Relaxed structures: Zr4TiTaN6

In Zr4TiTaN6, every Ta atom was replaced by V, Nb, Mo or Ru. Each began in the structure of Zr4TiTaN6, and the atoms and the lattice relaxed within its symmetry.

Zr4TiVN6 (Amm2), relaxed in PBEsol (VASP):
{"group": "Amm2", "cell": {"a": 5.343, "b": 3.066, "c": 15.885}, "sites": [["N", "4c", 0.2546, 0, 0.9972], ["N", "4c", 0.2616, 0, 0.6715], ["N", "4c", 0.2657, 0, 0.3312], ["Ti", "2b", 0.5, 0, 0.8846], ["V", "2b", 0.5, 0, 0.2256], ["Zr", "2a", 0, 0, 0.1123], ["Zr", "2a", 0, 0, 0.4431], ["Zr", "2a", 0, 0, 0.7779], ["Zr", "2b", 0.5, 0, 0.5567]]}

Zr4TiNbN6 (Amm2), relaxed in PBEsol (VASP):
{"group": "Amm2", "cell": {"a": 5.394, "b": 3.091, "c": 16.061}, "sites": [["N", "4c", 0.2542, 0, 0.997], ["N", "4c", 0.2563, 0, 0.6695], ["N", "4c", 0.2611, 0, 0.3337], ["Nb", "2b", 0.5, 0, 0.2255], ["Ti", "2b", 0.5, 0, 0.8867], ["Zr", "2a", 0, 0, 0.1109], ["Zr", "2a", 0, 0, 0.4433], ["Zr", "2a", 0, 0, 0.7785], ["Zr", "2b", 0.5, 0, 0.5546]]}

Zr4TiMoN6 (Amm2), relaxed in PBEsol (VASP):
{"group": "Amm2", "cell": {"a": 5.427, "b": 3.065, "c": 15.895}, "sites": [["Mo", "2b", 0.5, 0, 0.2249], ["N", "4c", 0.2545, 0, 0.9972], ["N", "4c", 0.2595, 0, 0.6709], ["N", "4c", 0.2642, 0, 0.3326], ["Ti", "2b", 0.5, 0, 0.8852], ["Zr", "2a", 0, 0, 0.1114], ["Zr", "2a", 0, 0, 0.4433], ["Zr", "2a", 0, 0, 0.778], ["Zr", "2b", 0.5, 0, 0.5559]]}

Zr4TiRuN6 (Amm2), relaxed in PBEsol (VASP):
{"group": "Amm2", "cell": {"a": 5.338, "b": 3.093, "c": 16.449}, "sites": [["N", "4c", 0.2491, 0, 0.3299], ["N", "4c", 0.2524, 0, 0.0004], ["N", "4c", 0.2541, 0, 0.658], ["Ru", "2b", 0.5, 0, 0.805], ["Ti", "2b", 0.5, 0, 0.1165], ["Zr", "2a", 0, 0, 0.2185], ["Zr", "2a", 0, 0, 0.5524], ["Zr", "2a", 0, 0, 0.8852], ["Zr", "2b", 0.5, 0, 0.4457]]}
